Relaxed structures from a DFT study of Si on Te's site in Te (P3121)

They can include metastable forms and reference structures, such as a clean host or a free molecule. Learned potentials proposed many of the starting structures, and made any amorphous part.

A periodic cell (SiTe53, charge -2), relaxed in r2SCAN+rVV10:
54
Lattice="-13.4167 0 0 -6.7084 -11.6192 0 -6.7084 3.8731 11.8911" pbc="T T T"
Te -14.031 -8.789 0.001
Te -9.527 -8.779 0.027
Te -7.33 -4.975 0.033
Te -9.572 -1.056 0.001
Te -5.019 -1.057 0.022
Te -13.817 -1.021 0.191
Te -18.538 -9.303 0.379
Te -10.033 -3.733 1.91
Te -16.758 -7.846 2.043
Te -12.26 -7.703 1.978
Te -7.802 -7.681 2.037
Te -14.505 -3.924 1.961
Te -5.546 -3.887 1.999
Si -12.159 0.013 2.008
Te -7.784 0.014 1.974
Te -3.195 0.012 1.995
Te -11.784 -2.327 3.587
Te -13.821 1.007 3.812
Te -14.008 -6.657 3.93
Te -16.195 -2.873 3.946
Te -7.286 -2.824 3.949
Te -9.535 1.054 3.917
Te -5.001 1.05 3.924
Te -18.483 -6.764 3.998
Te -9.6 -6.591 3.978
Te -14.034 -8.807 5.942
Te -9.567 -8.742 5.943
Te -11.811 -4.727 5.874
Te -9.593 -1.076 5.93
Te -18.455 -1.026 5.944
Te -13.974 -1.021 5.934
Te -18.515 -8.879 5.976
Te -20.739 -4.914 5.967
Te -16.184 -4.92 5.99
Te -16.687 -7.77 7.947
Te -12.254 -7.751 7.927
Te -21.247 -7.692 7.937
Te -18.925 -3.854 7.934
Te -14.307 -3.871 7.949
Te -10.122 -3.847 7.93
Te -7.817 -0.023 7.926
Te -16.684 0.057 7.922
Te -12.247 0.015 7.954
Te -13.95 -6.759 9.94
Te -22.99 -6.653 9.903
Te -18.428 -6.729 9.896
Te -16.157 -2.856 9.871
Te -20.7 -2.823 9.872
Te -14.004 1.046 9.904
Te -9.533 0.985 9.911
Te -18.488 1.115 9.858
Te -11.81 -3.022 9.988
Te -18.489 -1 11.848
Te -9.637 -1.159 11.859

A periodic cell (SiTe53), relaxed in r2SCAN+rVV10:
54
Lattice="-13.4167 0 0 -6.7084 -11.6192 0 -6.7084 3.8731 11.8911" pbc="T T T"
Te -14.045 -8.775 0.002
Te -9.556 -8.74 0.002
Te -7.327 -4.944 0.018
Te -5.067 -1.042 0.012
Te -9.606 -1.033 0.114
Te -13.841 -0.937 0.123
Te -18.53 -8.99 0.182
Si -12.192 0.358 1.613
Te -16.715 -7.763 2.042
Te -12.274 -7.7 1.974
Te -7.787 -7.659 1.985
Te -14.534 -3.893 1.969
Te -5.533 -3.872 1.985
Te -10.001 -3.847 1.99
Te -7.719 0.024 2.02
Te -3.289 0.03 1.986
Te -13.588 0.838 3.744
Te -14.035 -6.668 3.936
Te -9.546 -6.633 3.92
Te -16.24 -2.845 3.94
Te -11.766 -2.803 3.913
Te -7.285 -2.836 3.949
Te -9.504 1.013 3.929
Te -5.058 1.044 3.939
Te -18.476 -6.716 3.966
Te -18.517 -8.859 5.928
Te -14.065 -8.806 5.921
Te -9.524 -8.796 5.898
Te -11.802 -4.908 5.934
Te -16.255 -4.904 5.973
Te -7.34 -4.931 5.958
Te -13.976 -1.09 5.984
Te -9.573 -1.093 5.971
Te -5.095 -1.052 5.961
Te -21.227 -7.725 7.91
Te -16.746 -7.731 7.931
Te -12.258 -7.72 7.877
Te -18.964 -3.844 7.93
Te -16.721 0.049 7.913
Te -12.277 0.039 7.946
Te -7.814 0.026 7.938
Te -14.426 -3.8 7.962
Te -10.054 -3.846 7.953
Te -22.951 -6.702 9.909
Te -18.473 -6.684 9.883
Te -13.956 -6.693 9.896
Te -20.729 -2.795 9.877
Te -16.239 -2.777 9.881
Te -11.821 -2.845 9.879
Te -18.485 1.084 9.894
Te -14.035 1.092 9.922
Te -9.556 1.056 9.897
Te -9.638 -1.089 11.855
Te -18.512 -1.032 11.884

A periodic cell (SiTe53, charge -1, net moment 1 μB), relaxed in r2SCAN+rVV10:
54
Lattice="-13.4167 0 0 -6.7084 -11.6192 0 -6.7084 3.8731 11.8911" pbc="T T T"
Te -14.029 -8.782 0.005
Te -9.537 -8.773 0.021
Te -7.328 -4.98 0.024
Te -5.052 -1.064 0.014
Te -9.568 -1.05 0.025
Te -13.818 -1.034 0.185
Te -18.551 -9.255 0.361
Te -10.012 -3.755 1.905
Te -12.264 -7.697 1.976
Te -7.798 -7.675 2.025
Te -14.509 -3.94 1.965
Te -5.544 -3.896 1.991
Si -12.174 0.001 1.975
Te -7.766 0.017 1.981
Te -3.26 0.01 1.98
Te -16.756 -7.841 2.053
Te -11.779 -2.396 3.61
Te -13.782 1.017 3.812
Te -14.013 -6.651 3.93
Te -16.203 -2.871 3.938
Te -7.283 -2.832 3.943
Te -9.525 1.051 3.913
Te -5.033 1.057 3.927
Te -18.485 -6.747 3.997
Te -9.583 -6.587 3.963
Te -14.031 -8.799 5.937
Te -9.556 -8.742 5.926
Te -11.805 -4.745 5.882
Te -9.578 -1.09 5.922
Te -18.479 -1.036 5.938
Te -13.958 -1.012 5.912
Te -18.509 -8.863 5.977
Te -20.738 -4.918 5.966
Te -16.191 -4.915 5.981
Te -21.234 -7.695 7.932
Te -12.267 -7.748 7.913
Te -18.93 -3.852 7.931
Te -14.326 -3.861 7.945
Te -10.119 -3.859 7.933
Te -12.251 0.015 7.95
Te -7.816 -0.032 7.921
Te -16.707 0.05 7.902
Te -16.703 -7.766 7.951
Te -22.966 -6.656 9.903
Te -18.444 -6.716 9.895
Te -20.702 -2.814 9.874
Te -16.165 -2.849 9.868
Te -14.006 1.039 9.911
Te -9.528 0.967 9.915
Te -18.488 1.098 9.865
Te -13.938 -6.752 9.955
Te -11.804 -3.005 9.976
Te -9.637 -1.179 11.864
Te -18.49 -1.015 11.851

A periodic cell (SiTe53), relaxed in r2SCAN+rVV10:
54
Lattice="-13.4167 0 0 -6.7084 -11.6192 0 -6.7084 3.8731 11.8911" pbc="T T T"
Te -14.034 -8.78 0.009
Te -9.551 -8.768 0.007
Te -7.32 -4.983 0.021
Te -5.073 -1.072 0.014
Te -9.554 -1.064 0.076
Te -13.823 -0.996 0.171
Te -18.556 -9.168 0.319
Si -12.193 0.141 1.831
Te -9.982 -3.812 1.947
Te -12.274 -7.693 1.977
Te -7.79 -7.682 2.002
Te -14.528 -3.929 1.974
Te -5.538 -3.9 1.987
Te -7.718 0.014 2.005
Te -3.302 0.01 1.982
Te -16.728 -7.819 2.057
Te -11.745 -2.605 3.773
Te -13.705 0.974 3.797
Te -14.027 -6.642 3.937
Te -9.553 -6.607 3.933
Te -16.222 -2.862 3.944
Te -9.495 1.025 3.926
Te -5.056 1.053 3.945
Te -18.475 -6.737 3.984
Te -7.279 -2.842 3.951
Te -14.044 -8.789 5.924
Te -9.531 -8.767 5.911
Te -11.789 -4.785 5.899
Te -13.952 -1.046 5.934
Te -18.503 -8.862 5.962
Te -20.748 -4.935 5.966
Te -16.216 -4.91 5.984
Te -9.55 -1.098 5.953
Te -5.09 -1.053 5.953
Te -21.212 -7.715 7.926
Te -12.267 -7.705 7.879
Te -18.952 -3.853 7.931
Te -10.074 -3.859 7.949
Te -16.723 0.049 7.902
Te -12.26 0.015 7.946
Te -7.798 -0.004 7.94
Te -16.717 -7.752 7.957
Te -14.375 -3.817 7.964
Te -22.93 -6.691 9.921
Te -18.462 -6.708 9.895
Te -13.93 -6.711 9.947
Te -11.797 -2.946 9.944
Te -20.713 -2.802 9.882
Te -16.204 -2.814 9.878
Te -14.012 1.048 9.924
Te -9.534 0.998 9.913
Te -18.475 1.092 9.893
Te -9.639 -1.159 11.859
Te -18.498 -1.022 11.872

A periodic cell (SiTe53), relaxed in r2SCAN+rVV10 with forces of up to 0.12 eV/Å left:
54
Lattice="-13.4167 0 0 -6.7084 -11.6192 0 -6.7084 3.8731 11.8911" pbc="T T T"
Te -14.017 -8.782 0.007
Te -9.549 -8.764 0
Te -16.305 -5.038 0.016
Te -7.327 -4.997 0.002
Te -5.071 -1.072 0.014
Te -13.824 -0.996 0.129
Te -9.601 -0.978 0.1
Te -18.51 -9.033 0.199
Te -10 -3.772 1.877
Si -12.149 -0.122 1.894
Te -16.687 -7.775 2.027
Te -12.248 -7.688 1.971
Te -7.819 -7.661 2.006
Te -14.486 -3.915 1.967
Te -5.552 -3.904 1.981
Te -7.731 0.04 2.022
Te -3.297 0.004 1.973
Te -11.782 -2.394 3.564
Te -13.662 1.048 3.738
Te -13.991 -6.627 3.928
Te -16.213 -2.856 3.926
Te -7.289 -2.855 3.943
Te -5.053 1.056 3.93
Te -18.454 -6.71 3.961
Te -9.588 -6.606 3.979
Te -9.46 1.111 3.955
Te -14.001 -8.776 5.949
Te -9.531 -8.785 5.914
Te -11.798 -4.744 5.875
Te -5.095 -1.059 5.941
Te -9.556 -1.044 5.941
Te -13.917 -0.949 5.852
Te -18.471 -8.819 5.956
Te -20.742 -4.95 5.958
Te -16.211 -4.916 5.957
Te -21.227 -7.719 7.937
Te -12.236 -7.719 7.906
Te -18.943 -3.861 7.927
Te -14.352 -3.863 7.894
Te -10.075 -3.867 7.911
Te -16.739 0.034 7.888
Te -7.798 -0.023 7.943
Te -16.684 -7.749 7.954
Te -12.244 0.02 7.952
Te -16.171 -2.839 9.842
Te -18.443 -6.713 9.889
Te -13.903 -6.665 9.916
Te -22.939 -6.621 9.911
Te -11.766 -2.963 9.948
Te -20.703 -2.816 9.881
Te -14.021 1.036 9.936
Te -9.512 0.983 9.928
Te -18.497 1.122 9.875
Te -18.496 -1.01 11.838

A periodic cell (SiTe116, charge -2), relaxed in r2SCAN+rVV10:
117
Lattice="11.1806 11.6192 5.9455 -11.1806 11.6192 -5.9455 -6.7084 11.6192 11.8911" pbc="T T T"
Si -9.907 11.618 -3.958
Te -7.759 15.367 -3.875
Te -5.051 8.795 -1.993
Te -7.281 12.676 -1.992
Te -5.05 16.53 -1.988
Te -9.532 16.49 -1.939
Te -5.043 6.723 -0.006
Te -0.562 6.678 0.009
Te -7.31 10.569 -0.023
Te -2.81 10.583 0
Te -9.536 14.398 0.017
Te -5.062 14.436 -0.006
Te -0.571 14.454 0
Te -11.75 18.337 0.017
Te -7.274 18.334 0.007
Te -2.817 18.314 -0.003
Te -0.402 22.241 0.161
Te 3.426 19.476 1.898
Te -1.02 3.866 2.001
Te -3.258 7.745 1.974
Te 1.216 7.718 1.983
Te -5.53 11.59 1.969
Te -1.036 11.617 1.981
Te 3.444 11.619 1.989
Te -12.226 15.483 1.987
Te -7.75 15.46 1.989
Te -3.273 15.476 1.974
Te 1.196 15.51 1.983
Te -14.471 19.379 1.981
Te -9.973 19.371 1.995
Te -5.492 19.369 1.98
Te -1.028 19.364 1.977
Te -3.189 23.227 1.992
Te 1.672 20.924 3.566
Te -0.405 24.232 3.808
Te -5.048 8.79 3.946
Te -2.821 4.921 3.974
Te -0.568 8.779 3.964
Te 3.901 8.777 3.959
Te -7.295 12.639 3.968
Te -2.822 12.667 3.954
Te 1.654 12.676 3.961
Te 6.156 12.668 3.967
Te -9.496 16.514 3.985
Te -5.052 16.527 3.952
Te -0.576 16.559 3.958
Te 3.824 16.623 3.994
Te -11.769 20.427 3.969
Te -7.281 20.423 3.961
Te -2.797 20.373 3.967
Te -5.004 24.247 3.965
Te 1.607 18.514 5.844
Te -2.814 10.603 5.949
Te 1.669 10.603 5.948
Te -0.577 14.48 5.949
Te 3.881 14.511 5.939
Te -9.501 22.237 5.931
Te -0.525 22.217 5.882
Te -7.274 26.088 5.938
Te -7.286 10.571 5.955
Te 6.176 10.604 5.963
Te -9.455 14.487 5.993
Te -5.047 14.464 5.953
Te 8.393 14.459 5.961
Te -11.74 18.339 5.955
Te -2.8 18.286 5.96
Te -7.246 18.357 5.963
Te -13.992 22.177 5.956
Te -5.027 22.172 5.966
Te -2.823 26.08 5.951
Te -5.505 11.625 7.943
Te -1.059 11.645 7.938
Te 3.449 11.65 7.915
Te 1.199 15.483 7.923
Te 5.671 15.506 7.922
Te -0.968 19.324 7.891
Te -9.954 19.37 7.927
Te -5.465 19.384 7.935
Te 3.378 19.353 7.857
Te -12.221 23.231 7.923
Te -7.722 23.245 7.922
Te -3.222 23.213 7.926
Te 1.208 23.216 7.915
Te -9.982 27.102 7.92
Te -5.488 27.103 7.913
Te -7.627 15.515 7.981
Te -3.319 15.491 7.99
Te -2.847 12.664 9.93
Te 1.649 12.71 9.88
Te -9.48 16.531 9.913
Te -0.581 16.514 9.898
Te 3.885 16.555 9.892
Te -2.776 20.344 9.894
Te -7.254 20.391 9.902
Te 1.644 20.39 9.892
Te -9.515 24.275 9.9
Te -5.013 24.253 9.909
Te -0.564 24.271 9.917
Te -7.28 28.137 9.896
Te -2.816 28.162 9.908
Te -5.073 32.08 9.901
Te -7.238 12.627 9.977
Te -5.08 16.349 10.012
Te -0.594 14.441 11.894
Te -2.866 18.265 11.853
Te 1.636 18.315 11.886
Te 6.134 18.343 11.882
Te -5.034 22.193 11.898
Te -0.557 22.208 11.911
Te -2.794 26.104 11.911
Te -5.061 29.988 11.857
Te -5.045 13.918 12.302
Te -1.063 19.323 13.859
Te 3.407 19.349 13.877
Te 1.233 23.237 13.893
Te -1.055 27.155 13.903
Te 1.646 20.391 15.858

A periodic cell (SiTe116), relaxed in r2SCAN+rVV10:
117
Lattice="11.1806 11.6192 5.9455 -11.1806 11.6192 -5.9455 -6.7084 11.6192 11.8911" pbc="T T T"
Si -9.873 11.975 -4.264
Te -7.725 15.442 -3.887
Te -5.046 8.776 -1.972
Te -7.297 12.614 -1.987
Te -5.066 16.533 -1.98
Te -9.524 16.486 -1.939
Te -5.044 6.701 0.011
Te -0.579 6.689 0.02
Te -7.276 10.549 0.009
Te -2.817 10.585 0.013
Te -9.532 14.377 -0.001
Te -5.078 14.436 -0.005
Te -0.573 14.453 -0.005
Te -11.772 18.34 0.032
Te -7.309 18.329 0.016
Te -2.826 18.323 0.001
Te -0.377 22.351 0.126
Te -1.051 3.894 2.012
Te -3.267 7.745 1.987
Te 1.202 7.726 1.997
Te -5.51 11.615 1.989
Te -1.036 11.615 1.991
Te 3.44 11.61 1.995
Te -12.221 15.468 1.967
Te -7.772 15.456 1.989
Te -3.292 15.464 1.976
Te 1.202 15.485 1.977
Te -5.508 19.343 1.99
Te -1.046 19.334 1.994
Te 3.46 19.321 1.988
Te -14.476 19.376 2.001
Te -9.991 19.368 2.003
Te -3.231 23.228 2.006
Te -0.29 24.086 3.772
Te 1.681 20.386 3.943
Te -2.836 4.927 3.983
Te -5.058 8.786 3.963
Te -0.592 8.784 3.971
Te 3.877 8.781 3.977
Te -7.304 12.647 3.964
Te 6.139 12.647 3.984
Te -2.824 12.669 3.971
Te 1.652 12.661 3.97
Te -9.52 16.514 3.979
Te -5.056 16.526 3.962
Te -0.591 16.526 3.954
Te 3.903 16.516 3.953
Te -11.784 20.42 3.994
Te -7.287 20.396 3.961
Te -2.827 20.379 3.958
Te -5.035 24.258 3.97
Te -7.286 10.571 5.95
Te -0.578 14.466 5.948
Te -2.836 18.308 5.95
Te -0.533 22.138 5.92
Te -2.797 26.056 5.918
Te -2.814 10.591 5.964
Te 1.646 10.588 5.958
Te 6.147 10.588 5.977
Te -5.053 14.449 5.954
Te -9.502 14.454 5.976
Te 3.892 14.459 5.959
Te 8.379 14.476 5.97
Te -11.74 18.327 5.952
Te -7.268 18.337 5.964
Te 1.651 18.32 5.95
Te -9.511 22.208 5.953
Te -5.06 22.181 5.967
Te -7.289 26.065 5.959
Te -14.053 22.201 6.06
Te -5.488 11.61 7.917
Te 3.446 11.608 7.933
Te 1.197 15.521 7.923
Te 5.674 15.487 7.94
Te 3.433 19.345 7.935
Te -9.965 19.362 7.932
Te -1.056 19.396 7.922
Te -7.735 23.243 7.933
Te -3.256 23.219 7.923
Te 1.199 23.195 7.93
Te -9.981 27.116 7.927
Te -5.479 27.094 7.919
Te -1.052 11.621 7.958
Te -7.689 15.479 7.968
Te -3.306 15.476 7.974
Te -5.5 19.387 7.951
Te -12.188 23.229 7.959
Te 1.662 12.649 9.909
Te -7.23 12.67 9.902
Te -9.514 16.53 9.921
Te -5.095 16.488 9.903
Te -0.594 16.535 9.918
Te 3.888 16.522 9.922
Te -7.289 20.408 9.92
Te -2.84 20.415 9.924
Te 1.656 20.401 9.919
Te -9.524 24.277 9.915
Te -5.037 24.266 9.906
Te -0.585 24.257 9.909
Te -7.275 28.137 9.893
Te -2.807 28.142 9.899
Te -2.854 12.639 9.967
Te -5.075 32.048 9.951
Te -0.586 14.462 11.903
Te -2.855 18.322 11.889
Te 1.643 18.329 11.913
Te 6.119 18.345 11.908
Te -5.052 22.2 11.904
Te -0.577 22.198 11.91
Te -2.798 26.071 11.887
Te -5.056 29.941 11.898
Te -5.053 14.228 12.105
Te -1.06 19.347 13.883
Te 3.417 19.363 13.899
Te 1.212 23.227 13.894
Te -1.01 27.094 13.873
Te 1.643 20.404 15.875

A periodic cell (SiTe116, charge -1, net moment 1 μB), relaxed in r2SCAN+rVV10:
117
Lattice="11.1806 11.6192 5.9455 -11.1806 11.6192 -5.9455 -6.7084 11.6192 11.8911" pbc="T T T"
Si -9.904 11.598 -3.959
Te -7.757 15.376 -3.874
Te -5.057 8.792 -1.988
Te -7.286 12.68 -1.998
Te -5.063 16.523 -1.983
Te -9.54 16.491 -1.94
Te -5.049 6.714 -0.007
Te -0.573 6.691 0.011
Te -7.311 10.572 -0.02
Te -2.812 10.58 0.004
Te -9.542 14.401 0.018
Te -5.069 14.425 -0.006
Te -0.577 14.444 0.014
Te -11.757 18.333 0.02
Te -7.289 18.312 0.018
Te -2.827 18.284 0.009
Te -0.411 22.238 0.165
Te 3.435 19.454 1.903
Te -1.037 3.878 1.998
Te -3.276 7.744 1.979
Te 1.215 7.713 1.987
Te -5.531 11.584 1.976
Te -1.034 11.607 1.988
Te 3.441 11.603 2
Te -7.754 15.447 1.997
Te -12.229 15.477 1.989
Te -3.281 15.457 1.983
Te 1.196 15.49 1.994
Te -5.502 19.34 1.997
Te -1.032 19.343 1.983
Te -14.476 19.372 1.988
Te -9.977 19.361 2
Te -3.211 23.223 1.995
Te 1.682 20.896 3.584
Te -0.405 24.237 3.804
Te -2.831 4.925 3.982
Te -5.063 8.787 3.952
Te -0.572 8.768 3.966
Te 3.892 8.762 3.974
Te -7.298 12.631 3.973
Te -2.82 12.651 3.965
Te 1.654 12.664 3.97
Te 6.141 12.651 3.978
Te -9.504 16.512 3.985
Te -5.053 16.511 3.962
Te -0.574 16.551 3.969
Te 3.839 16.596 3.985
Te -11.772 20.417 3.976
Te -7.282 20.401 3.973
Te -2.804 20.374 3.963
Te -5.02 24.248 3.967
Te 3.878 14.497 5.945
Te 1.597 18.518 5.851
Te -9.509 22.237 5.936
Te -0.525 22.239 5.881
Te -7.282 26.087 5.948
Te -7.292 10.561 5.963
Te -2.812 10.586 5.954
Te 1.665 10.588 5.956
Te 6.158 10.585 5.97
Te -5.054 14.441 5.961
Te -9.48 14.472 5.988
Te -0.58 14.473 5.956
Te 8.378 14.461 5.964
Te -11.741 18.329 5.955
Te -7.257 18.34 5.979
Te -2.795 18.296 5.961
Te -13.993 22.163 5.968
Te -5.025 22.18 5.965
Te -2.827 26.08 5.954
Te -1.048 11.625 7.941
Te 3.446 11.626 7.929
Te 1.196 15.489 7.92
Te 5.668 15.495 7.93
Te 3.37 19.341 7.861
Te -9.963 19.366 7.931
Te -0.977 19.35 7.896
Te -12.217 23.229 7.925
Te -7.726 23.245 7.924
Te -3.229 23.217 7.929
Te 1.21 23.219 7.917
Te -9.984 27.108 7.922
Te -5.487 27.09 7.923
Te -5.507 11.601 7.953
Te -7.657 15.471 7.978
Te -3.327 15.491 7.991
Te -5.468 19.349 7.957
Te -2.836 12.642 9.935
Te 1.649 12.701 9.89
Te -9.495 16.523 9.916
Te -0.583 16.522 9.899
Te 3.88 16.551 9.898
Te -7.263 20.39 9.91
Te -2.786 20.357 9.904
Te 1.64 20.391 9.899
Te -9.516 24.272 9.905
Te -5.024 24.251 9.911
Te -0.566 24.267 9.92
Te -7.281 28.124 9.904
Te -2.818 28.154 9.913
Te -5.077 32.062 9.913
Te -7.248 12.609 9.979
Te -5.086 16.352 9.997
Te -0.591 14.448 11.892
Te -2.841 18.284 11.874
Te 1.631 18.316 11.895
Te 6.126 18.339 11.891
Te -5.04 22.189 11.906
Te -0.56 22.204 11.914
Te -2.803 26.09 11.91
Te -5.063 29.965 11.868
Te -5.046 13.958 12.284
Te -1.052 19.327 13.876
Te 3.407 19.335 13.889
Te 1.221 23.226 13.901
Te -1.053 27.131 13.903
Te 1.644 20.371 15.873

A periodic cell (SiTe53), relaxed in HSE06:
54
Lattice="-13.4167 0 0 -6.7084 -11.6192 0 -6.7084 3.8731 11.8911" pbc="T T T"
Te -14.012 -8.746 0.015
Te -9.517 -8.714 0.019
Te -7.315 -4.916 0.046
Te -2.884 -4.922 0.003
Te -5.033 -1.004 0.037
Te -18.56 -8.875 0.099
Te -9.8 -0.83 0.248
Si -12.129 0.351 1.282
Te -16.774 -7.782 2.041
Te -12.272 -7.714 1.975
Te -7.827 -7.66 2.012
Te -14.538 -3.895 1.976
Te -5.576 -3.865 2.013
Te -10.124 -3.809 2.025
Te -3.299 0.018 1.986
Te -7.808 0.08 2.115
Te -13.2 0.578 3.56
Te -14.005 -6.747 3.938
Te -9.547 -6.662 3.939
Te -5.054 1.002 3.915
Te -18.462 -6.758 3.981
Te -16.209 -2.874 3.954
Te -7.298 -2.871 3.969
Te -11.836 -2.832 3.988
Te -9.468 1.077 4.062
Te -13.985 -8.802 5.939
Te -9.516 -8.762 5.926
Te -11.804 -4.923 5.948
Te -5.074 -1.028 5.95
Te -18.495 -8.81 5.961
Te -20.735 -4.904 5.976
Te -16.239 -4.883 5.974
Te -13.954 -1.079 5.983
Te -9.567 -1.018 6.013
Te -16.773 -7.751 7.945
Te -12.209 -7.737 7.867
Te -18.985 -3.854 7.941
Te -10.096 -3.86 7.929
Te -16.737 0.013 7.891
Te -21.315 -7.719 7.964
Te -14.471 -3.823 7.959
Te -12.348 -0.01 7.967
Te -7.819 0.006 7.974
Te -13.947 -6.695 9.786
Te -11.842 -2.812 9.808
Te -18.447 -6.719 9.908
Te -23.024 -6.628 9.901
Te -20.706 -2.844 9.892
Te -16.217 -2.812 9.9
Te -9.557 0.991 9.909
Te -18.456 1.074 9.857
Te -14.04 1.025 9.954
Te -20.55 2.94 11.819
Te -18.503 -0.974 11.879

A periodic cell (SiTe53, charge -1, net moment 1 μB), relaxed in HSE06:
54
Lattice="-13.4167 0 0 -6.7084 -11.6192 0 -6.7084 3.8731 11.8911" pbc="T T T"
Te -14.007 -8.755 0.002
Te -9.516 -8.728 0.02
Te -7.312 -4.936 0.02
Te -9.552 -1.006 0.029
Te -5.036 -1.032 0.022
Te -13.805 -1.023 0.15
Te -18.558 -9.299 0.405
Te -14.56 -3.959 1.946
Te -10.053 -3.719 1.889
Te -12.295 -7.7 1.977
Te -7.839 -7.664 2.022
Te -5.576 -3.896 1.99
Si -12.205 -0.003 1.962
Te -7.798 0.011 1.984
Te -3.298 0.008 1.982
Te -16.803 -7.89 2.073
Te -11.784 -2.375 3.587
Te -13.76 1.011 3.822
Te -14.015 -6.701 3.935
Te -16.196 -2.914 3.938
Te -7.273 -2.86 3.946
Te -9.511 1.004 3.935
Te -5.023 1.03 3.925
Te -18.47 -6.785 4.005
Te -9.578 -6.596 3.954
Te -14.007 -8.764 5.94
Te -9.539 -8.684 5.918
Te -11.791 -4.668 5.873
Te -9.557 -1.07 5.937
Te -13.926 -0.959 5.888
Te -5.046 -1 5.934
Te -18.477 -8.821 6.001
Te -20.707 -4.88 5.963
Te -16.154 -4.883 5.987
Te -21.264 -7.693 7.93
Te -12.281 -7.731 7.909
Te -18.95 -3.854 7.927
Te -14.338 -3.856 7.94
Te -10.159 -3.862 7.932
Te -12.279 0.005 7.947
Te -7.849 -0.04 7.923
Te -16.729 0.055 7.888
Te -16.721 -7.77 7.968
Te -22.96 -6.682 9.904
Te -18.438 -6.746 9.907
Te -20.678 -2.852 9.879
Te -16.142 -2.871 9.868
Te -9.531 0.915 9.916
Te -13.997 1.004 9.91
Te -18.462 1.065 9.852
Te -13.915 -6.794 9.957
Te -11.791 -3.068 9.981
Te -18.463 -0.97 11.845
Te -9.625 -1.173 11.874

A periodic cell (SiTe53, charge -2), relaxed in HSE06:
54
Lattice="-13.4167 0 0 -6.7084 -11.6192 0 -6.7084 3.8731 11.8911" pbc="T T T"
Te -9.502 -8.729 0.029
Te -7.31 -4.93 0.029
Te -4.996 -1.025 0.03
Te -13.822 -1.01 0.159
Te -18.536 -9.376 0.443
Te -14.558 -3.95 1.939
Te -10.066 -3.691 1.885
Te -12.297 -7.704 1.975
Te -7.842 -7.668 2.043
Te -5.577 -3.89 1.998
Si -12.183 0 2.006
Te -7.827 0.016 1.973
Te -3.226 0.009 1.989
Te -16.808 -7.898 2.069
Te -11.78 -2.274 3.535
Te -13.817 0.988 3.837
Te -14.008 -6.704 3.936
Te -16.179 -2.916 3.945
Te -9.533 1.005 3.937
Te -4.984 1.024 3.921
Te -18.471 -6.804 4.01
Te -9.593 -6.584 3.971
Te -7.273 -2.851 3.951
Te -14.009 -8.775 5.946
Te -9.548 -8.666 5.93
Te -11.8 -4.66 5.871
Te -9.58 -1.075 5.941
Te -18.434 -0.984 5.939
Te -13.946 -0.981 5.916
Te -18.495 -8.84 6.003
Te -20.707 -4.871 5.969
Te -16.131 -4.883 5.994
Te -21.28 -7.673 7.937
Te -12.286 -7.743 7.927
Te -18.941 -3.854 7.929
Te -14.292 -3.867 7.947
Te -10.157 -3.851 7.928
Te -12.275 0.008 7.948
Te -7.855 -0.042 7.92
Te -16.715 0.068 7.907
Te -16.715 -7.782 7.956
Te -18.474 1.083 9.843
Te -18.415 -6.76 9.909
Te -22.985 -6.658 9.897
Te -20.675 -2.857 9.877
Te -16.118 -2.881 9.87
Te -9.531 0.918 9.911
Te -13.986 1.011 9.905
Te -13.943 -6.803 9.953
Te -11.795 -3.088 9.995
Te -18.461 -0.95 11.842
Te -20.716 -4.884 11.889
Te -9.632 -1.169 11.861
Te -16.267 2.876 11.888

A periodic cell (SiTe53), relaxed in DD-RSH-CAM:
54
Lattice="-13.4167 0 0 -6.7084 -11.6192 0 -6.7084 3.8731 11.8911" pbc="T T T"
Te -14.025 -8.761 0.018
Te -9.543 -8.735 0.025
Te -7.326 -4.941 0.043
Te -2.9 -4.935 0.004
Te -5.057 -1.034 0.031
Te -18.564 -8.89 0.091
Te -9.796 -0.857 0.261
Si -12.1 0.314 1.248
Te -16.747 -7.779 2.038
Te -12.252 -7.706 1.976
Te -7.818 -7.656 2.014
Te -14.516 -3.892 1.984
Te -5.554 -3.864 2.011
Te -10.116 -3.807 2.032
Te -3.291 0.007 1.979
Te -7.771 0.092 2.132
Te -13.166 0.577 3.536
Te -14.015 -6.72 3.937
Te -9.561 -6.636 3.939
Te -5.065 1.017 3.915
Te -18.474 -6.731 3.967
Te -16.219 -2.858 3.96
Te -11.846 -2.817 4.003
Te -7.304 -2.849 3.968
Te -9.461 1.11 4.074
Te -18.501 -8.828 5.942
Te -14.002 -8.816 5.941
Te -9.534 -8.772 5.93
Te -16.258 -4.907 5.98
Te -11.822 -4.947 5.959
Te -7.334 -4.922 5.971
Te -18.504 -1.056 5.956
Te -13.951 -1.094 5.978
Te -9.574 -1.034 6.015
Te -16.76 -7.749 7.942
Te -12.197 -7.727 7.875
Te -10.076 -3.858 7.935
Te -18.968 -3.846 7.938
Te -16.722 0.016 7.892
Te -21.295 -7.712 7.96
Te -14.453 -3.829 7.966
Te -12.307 -0.013 7.952
Te -7.798 0.017 7.976
Te -13.968 -6.671 9.791
Te -11.847 -2.797 9.822
Te -18.46 -6.7 9.902
Te -23.02 -6.603 9.899
Te -20.714 -2.817 9.892
Te -16.235 -2.796 9.902
Te -14.035 1.034 9.947
Te -9.574 1.014 9.905
Te -18.473 1.095 9.861
Te -20.562 2.9 11.818
Te -18.524 -0.996 11.883
